Relaxed structures: SnPtS2Se2

In SnPtS2Se2, one Se atom in 8 (next to 1 Pt and 2 Sn) was replaced by P or Br. All runs used one cell of 24 atoms, in which the atoms and the lattice relaxed.

P substituting for Se (next to 1 Pt and 2 Sn) in SnPtS2Se2 (Pm), 1 in 8, relaxed in PBE+D3(BJ) (VASP):
24
Lattice="-5.1484 0 -6.4665 5.0989 0 -6.4294 5.1237 -7.4782 0.0186" pbc="T T T"
Se 3.647 -5.609 -11.69
S 6.405 -7.462 -10.604
S 1.22 -3.747 -10.615
Pt 5.144 -5.609 -9.67
Pt 0.006 -1.862 -9.672
Se 3.745 -7.475 -8.733
Se 3.745 -3.743 -8.733
S 6.51 -5.609 -7.678
S 1.352 -1.83 -7.667
S 1.448 -5.609 -7.633
Sn 0.094 -7.472 -6.454
Sn 0.094 -3.745 -6.454
Sn 5.058 -7.408 -6.391
Sn 5.058 -3.809 -6.391
Se -1.477 -1.914 -5.236
Se 3.646 -1.825 -5.217
P 3.692 -5.609 -5.145
S 1.306 -3.755 -4.174
S 6.369 -7.47 -4.149
Pt 5.12 -5.609 -3.238
Pt 0.031 -1.878 -3.224
Se 3.774 -3.736 -2.252
Se -1.349 -0.003 -2.271
S 1.377 -1.909 -1.219

Br substituting for Se (next to 1 Pt and 2 Sn) in SnPtS2Se2 (Pm), 1 in 8, relaxed in PBE+D3(BJ) (VASP):
24
Lattice="-5.3735 0 -6.371 5.4549 0 -6.4387 5.4142 -7.4444 -0.0338" pbc="T T T"
Se 4.005 -5.583 -11.644
S 1.338 -3.74 -10.553
S 1.345 -0.015 -10.511
Pt 5.496 -5.583 -9.616
Pt 0.082 -1.877 -9.607
Se 4.11 -3.715 -8.675
Se -1.304 -0.008 -8.641
S 1.548 -5.583 -7.589
S 6.855 -5.583 -7.602
S 1.525 -1.902 -7.635
Sn 5.611 -3.625 -6.465
Sn 0.137 -7.425 -6.385
Sn 0.137 -3.742 -6.385
Sn 0.197 -0.097 -6.431
Br 3.761 -5.583 -5.388
Se 3.963 -1.878 -5.258
Se -1.451 -1.844 -5.224
S 6.711 -7.427 -4.182
S 1.304 -3.707 -4.106
Pt 5.478 -5.583 -3.211
Pt 0.041 -1.845 -3.203
Se 4.08 -7.418 -2.273
Se 4.08 -3.748 -2.273
S 1.484 -1.821 -1.231
